Relaxed structures: In3Ag5O4

Hydrostatic pressure was applied to In3Ag5O4. The atoms and the lattice relaxed at each pressure.

In3Ag5O4 (C2/m), unstable to distortion according to a learned potential, relaxed in r2SCAN (our DFT code):
{"group": "C2/m", "cell": {"a": 11.172, "b": 6.227, "c": 7.496, "beta": 118.06}, "sites": [["Ag", "2b", 0, 0.5, 0], ["Ag", "2c", 0, 0, 0.5], ["Ag", "2d", 0, 0.5, 0.5], ["Ag", "4e", 0.25, 0.25, 0], ["In", "2a", 0, 0, 0], ["In", "4f", 0.25, 0.25, 0.5], ["O", "4i", 0.1144, 0, 0.3454], ["O", "4i", 0.115, 0.5, 0.3439]]}

In3Ag5O4 (C2/m), unstable to distortion according to a learned potential, relaxed in LDA (CP2K):
{"group": "C2/m", "cell": {"a": 10.208, "b": 6.218, "c": 7.564, "beta": 116.67}, "sites": [["Ag", "2b", 0, 0.5, 0], ["Ag", "2c", 0, 0, 0.5], ["Ag", "2d", 0, 0.5, 0.5], ["Ag", "4e", 0.25, 0.25, 0], ["In", "2a", 0, 0, 0], ["In", "4f", 0.25, 0.25, 0.5], ["O", "4i", 0.112, 0.5, 0.3244], ["O", "4i", 0.1122, 0, 0.3292]]}

In3Ag5O4 (C2/m), at 3 GPa, relaxed in PBEsol (our DFT code):
{"group": "C2/m", "cell": {"a": 10.172, "b": 6.187, "c": 7.548, "beta": 117.08}, "sites": [["Ag", "2b", 0, 0.5, 0], ["Ag", "2c", 0, 0, 0.5], ["Ag", "2d", 0, 0.5, 0.5], ["Ag", "4e", 0.25, 0.25, 0], ["In", "2a", 0, 0, 0], ["In", "4f", 0.25, 0.25, 0.5], ["O", "4i", 0.1109, 0, 0.3276], ["O", "4i", 0.1111, 0.5, 0.323]]}

In3Ag5O4 (C2/m), at 3 GPa, relaxed in r2SCAN (our DFT code):
{"group": "C2/m", "cell": {"a": 10.512, "b": 6.2, "c": 7.69, "beta": 119.65}, "sites": [["Ag", "2b", 0, 0.5, 0], ["Ag", "2c", 0, 0, 0.5], ["Ag", "2d", 0, 0.5, 0.5], ["Ag", "4e", 0.25, 0.25, 0], ["In", "2a", 0, 0, 0], ["In", "4f", 0.25, 0.25, 0.5], ["O", "4i", 0.1077, 0, 0.3331], ["O", "4i", 0.1086, 0.5, 0.3316]]}

In3Ag5O4 (C2/m), at 3 GPa, relaxed in LDA (CP2K):
{"group": "C2/m", "cell": {"a": 9.956, "b": 6.167, "c": 7.507, "beta": 116.4}, "sites": [["Ag", "2b", 0, 0.5, 0], ["Ag", "2c", 0, 0, 0.5], ["Ag", "2d", 0, 0.5, 0.5], ["Ag", "4e", 0.25, 0.25, 0], ["In", "2a", 0, 0, 0], ["In", "4f", 0.25, 0.25, 0.5], ["O", "4i", 0.1121, 0.5, 0.3187], ["O", "4i", 0.1121, 0, 0.3244]]}

In3Ag5O4 (C2/m), at 6 GPa, relaxed in PBEsol (our DFT code):
{"group": "C2/m", "cell": {"a": 9.944, "b": 6.138, "c": 7.524, "beta": 117.25}, "sites": [["Ag", "2b", 0, 0.5, 0], ["Ag", "2c", 0, 0, 0.5], ["Ag", "2d", 0, 0.5, 0.5], ["Ag", "4e", 0.25, 0.25, 0], ["In", "2a", 0, 0, 0], ["In", "4f", 0.25, 0.25, 0.5], ["O", "4i", 0.1097, 0, 0.3233], ["O", "4i", 0.1102, 0.5, 0.3178]]}

In3Ag5O4 (C2/m), at 6 GPa, relaxed in r2SCAN (our DFT code):
{"group": "C2/m", "cell": {"a": 10.236, "b": 6.15, "c": 7.923, "beta": 123.39}, "sites": [["Ag", "2b", 0, 0.5, 0], ["Ag", "2c", 0, 0, 0.5], ["Ag", "2d", 0, 0.5, 0.5], ["Ag", "4e", 0.25, 0.25, 0], ["In", "2a", 0, 0, 0], ["In", "4f", 0.25, 0.25, 0.5], ["O", "4i", 0.0965, 0, 0.3265], ["O", "4i", 0.0973, 0.5, 0.3245]]}

In3Ag5O4 (C2/m), at 6 GPa, relaxed in LDA (CP2K):
{"group": "C2/m", "cell": {"a": 9.755, "b": 6.135, "c": 7.229, "beta": 112.88}, "sites": [["Ag", "2b", 0, 0.5, 0], ["Ag", "2c", 0, 0, 0.5], ["Ag", "2d", 0, 0.5, 0.5], ["Ag", "4e", 0.25, 0.25, 0], ["In", "2a", 0, 0, 0], ["In", "4f", 0.25, 0.25, 0.5], ["O", "4i", 0.121, 0.5, 0.3135], ["O", "4i", 0.1217, 0, 0.3201]]}

In3Ag5O4 (C2/m), at 12 GPa, relaxed in PBEsol (our DFT code):
{"group": "C2/m", "cell": {"a": 9.63, "b": 6.049, "c": 7.412, "beta": 116.45}, "sites": [["Ag", "2b", 0, 0.5, 0], ["Ag", "2c", 0, 0, 0.5], ["Ag", "2d", 0, 0.5, 0.5], ["Ag", "4e", 0.25, 0.25, 0], ["In", "2a", 0, 0, 0], ["In", "4f", 0.25, 0.25, 0.5], ["O", "4i", 0.111, 0, 0.3178], ["O", "4i", 0.1117, 0.5, 0.3111]]}
